Crystal record: Ag2TlInS4 (I-4)

Ag2TlInS4 was derived from AgInS2 (I-42d) by replacing 50% of the In by Tl in an ordered pattern.

How was it computed?
We optimised the atoms and lattice with plane-wave r2SCAN in VASP, keeping the symmetry. For comparison we relaxed it with the hybrid HSE06 (VASP), PBEsol (VASP) and the machine-learned potential PET-MAD-S 1.6.

Computing times, on virtual CPUs of a shared Intel Xeon server
Method | k-points | One run
r2SCAN (VASP) | 6×6×6 | not given
r2SCAN (GPAW) | 6×6×6 | 9.7 min on 8 CPUs
PBEsol (VASP) | 6×6×6 | not given
SCAN (GPAW) | 6×6×6 | 6.4 min on 4 CPUs
HSE06 (VASP) | 3×3×3 | not given
M06-SX (VASP) | 3×3×3 | not given
PET-MAD-S 1.6 | n/a | under 1 s on 1 CPU
One run is the wall time to compute the 8-atom cell from scratch, at fixed geometry with those k-points, plus any analysis of its bands, orbitals and charges, which differs between methods. Semilocal runs correct the energies, forces and stresses of HSE06 (VASP) and M06-SX (VASP) for a coarse k-mesh, and a single run's time leaves them out.

Spin-orbit coupling is left out of the properties listed below, though the crystal holds Tl. The formation energy's elemental references include the S8 molecule. The HSE06 k-mesh is coarse, which can put its gap about 0.1 eV off.

Where are the atoms?
data_Ag2TlInS4
_symmetry_space_group_name_H-M 'I-4'
_symmetry_Int_Tables_number 82
_cell_length_a 5.909
_cell_length_b 5.909
_cell_length_c 11.514
_cell_angle_alpha 90
_cell_angle_beta 90
_cell_angle_gamma 90
loop_
_atom_site_label
_atom_site_fract_x
_atom_site_fract_y
_atom_site_fract_z
S1 0.2438 0.2461 0.3778
Ag1 0 0.5 0.25
Ag2 0 0 0
Tl1 0.5 0 0.25
In1 0 0 0.5

Tl has 4 S at 2.56 Å; In has 4 S at 2.48 Å; Ag has 4 S at 2.55 Å.

What does the calculation predict?
Property | r2SCAN | HSE06 | PBEsol | PET-MAD-S 1.6
Band gap (eV) | 0.23 | 0.99 | 0.00 | n/a
Formation energy (eV/atom) | −0.402 | −0.376 | −0.288 | −0.423
Volume per atom (Å³) | 25.13 | 25.26 | 24.37 | 25.15
Bulk modulus (GPa) | 56 | n/a | 60 | 53
Harmonic-mean electron mass (m_e) | n/a | 0.128 | n/a | n/a
Harmonic-mean hole mass (m_e) | n/a | 0.33 | n/a | n/a

The r2SCAN gap is so narrow that the bands may be crossed or inverted.

What is known of its stability?
At 0 K, PBEsol finds no imaginary vibration at the zone centre.